Trigonal RbScTe2 from first principles

This crystal was derived from LiScTe2 (R-3m) by replacing Li by Rb.

r2SCAN: meta-GGA DFT (VASP), gave the structure
HSE06: hybrid DFT (VASP), at the r2SCAN geometry

Computing times, on virtual CPUs of a shared AMD EPYC server
Method | k-points | One run
r2SCAN (VASP) | 7×7×7 | not given
rSCAN (GPAW) | 7×7×7 | 7.1 min on 2 CPUs
HSE06 (VASP) | 4×4×4 | not given
One run is the wall time to compute the 4-atom cell from scratch, at fixed geometry with those k-points, plus any analysis of its bands, orbitals and charges, which differs between methods.

Spin-orbit coupling is left out of the properties listed below, though the crystal holds Te. For the thermal conductivity, force constants were fitted to randomly displaced supercells, with k-meshes of their own, for the phonons' Boltzmann equation with three-phonon, four-phonon and isotope scattering. The crystal is perfect, ordered and at its 0 K volume, and conduction and scattering by electrons are left out. With r2SCAN or PBEsol, half of about 90 measured crystals came within a fifth and nine in ten within a factor of 2, not counting the softest and most anharmonic, for which no value is given. Heat that tunnels between modes is added, by Wigner's formula. Where no program gave Born charges under r2SCAN, PBEsol's were used, which in eleven tests changed a value by up to 4%. A learned potential lacks long-range dipole forces, and is typically 10 to 25% from DFT.

Method | Band gap (eV) | Formation energy (eV/atom) | Volume per atom (Å³) | Mean lattice thermal conductivity at 300 K (W/(m K))
r2SCAN | 1.20 | −1.481 | 34.41 | 2.82
HSE06 | 1.66 | n/a | n/a | n/a

In r2SCAN the gap is indirect; the valence edge is mainly Te p; the conduction edge is mainly Sc d. LDA in the program GPAW disagrees on the band gap, giving 0.56 eV. PBEsol in the program Quantum ESPRESSO disagrees on the band gap, giving 0.68 eV.

At 0 K, r2SCAN finds no imaginary vibration at the zone centre.

data_RbScTe2
_symmetry_space_group_name_H-M 'R-3m'
_symmetry_Int_Tables_number 166
_cell_length_a 4.338
_cell_length_b 4.338
_cell_length_c 25.344
_cell_angle_alpha 90
_cell_angle_beta 90
_cell_angle_gamma 120
loop_
_atom_site_label
_atom_site_fract_x
_atom_site_fract_y
_atom_site_fract_z
Rb1 0 0 0
Sc1 0 0 0.5
Te1 0 0 0.23